Relaxed structures: Fe4N

In Fe4N, every N atom was replaced by C, P or As. Each began in the structure of Fe4N, and the atoms and the lattice relaxed within its symmetry.

Fe4N (P-43m), spin-polarized, unstable to distortion according to a learned potential, relaxed in PBE (GPAW):
{"group": "P-43m", "cell": {"a": 3.851}, "sites": [["Fe", "4e", 0.2688, 0.2688, 0.2688], ["N", "1a", 0, 0, 0]]}

Fe4C (P-43m), spin-polarized, unstable to distortion according to a learned potential, relaxed in PBE (GPAW):
{"group": "P-43m", "cell": {"a": 3.853}, "sites": [["C", "1a", 0, 0, 0], ["Fe", "4e", 0.2694, 0.2694, 0.2694]]}

Fe4C (P-43m), held on the lattice of Fe4N, spin-polarized, relaxed in PBE (GPAW):
{"group": "P-43m", "cell": {"a": 3.851}, "sites": [["C", "1a", 0, 0, 0], ["Fe", "4e", 0.2694, 0.2694, 0.2694]]}
